Crystal record: Fe2BiNbO6 (R3)

This crystal was modelled from Sn2BiNbO6 (R3; itself made from SnHfO3 by substitution) by replacing Sn by Fe.

Method
Structure relaxed by r2SCAN+rVV10 in the program VASP. Also run on that structure: mBJ (VASP). Relaxed separately: rev-vdW-DF2 (VASP).

Computing times, on virtual CPUs of a shared Intel Xeon server
Method | k-points | One run
r2SCAN+rVV10 (VASP) | 6×6×6 | 19 min on 12 CPUs
rev-vdW-DF2 (VASP) | 6×6×6 | 2.4 min on 6 CPUs
mBJ (VASP) | 6×6×6 | 18 min on 2 CPUs
HLE17 (VASP) | 6×6×6 | 10 min on 2 CPUs
One run is the wall time to compute the 10-atom cell from scratch, at fixed geometry with those k-points, plus any analysis of its bands, orbitals and charges, which differs between methods.

The cell's proportions changed by 39% as it relaxed. The last r2SCAN+rVV10 run on this cell left a force of 0.57 eV/Å and a stress of 1.4 GPa, so it isn't at rest in the electronic state that this run found. That state may be a false one, with values that are far off. Spin-orbit coupling is left out of the properties listed below, though the crystal holds Bi. Bulk Fe2BiNbO6 was computed with parallel spins. At its relaxed geometry under rev-vdW-DF2, one antiparallel start ends about 100 meV per magnetic atom higher, and no other order was tried.

Structure
The crystal is trigonal (R3). Its primitive cell in extended XYZ format, in Å:
10
Lattice="-2.7421 -4.7494 0 -2.7421 4.7494 0 2.7421 1.5832 -4.5454" pbc="T T T"
O 0.52 -1.441 -3.463
O -1.508 0.27 -3.463
O -3.476 -0.021 -1.221
O 0.988 1.171 -3.463
O -0.986 1.75 -1.221
O -1.023 -1.729 -1.221
Nb -2.742 -1.583 -0.31
Fe -2.742 1.583 -2.512
Fe 0 0 -1.885
Bi 0 3.166 -3.97

Properties
Band gap (eV): r2SCAN+rVV10 gives 0.34, mBJ gives 1.41, rev-vdW-DF2 gives 0.00
Formation energy (eV/atom): r2SCAN+rVV10 gives −1.881, rev-vdW-DF2 gives −1.706
Spin moment per atom (μB): r2SCAN+rVV10 gives 0.80, mBJ gives 0.80, rev-vdW-DF2 gives 0.80
Volume per atom (Å³): r2SCAN+rVV10 gives 11.84, rev-vdW-DF2 gives 11.98

In r2SCAN+rVV10 the valence edge is mainly Fe d; the conduction edge is mainly Fe d. With 7×7×7 k-points in place of 6×6×6, r2SCAN+rVV10 gives a band gap of 0.00 eV. The hybrid B1WC in the program VASP has no result, as it ends with partly filled bands, in which exact exchange at long range can trap a run.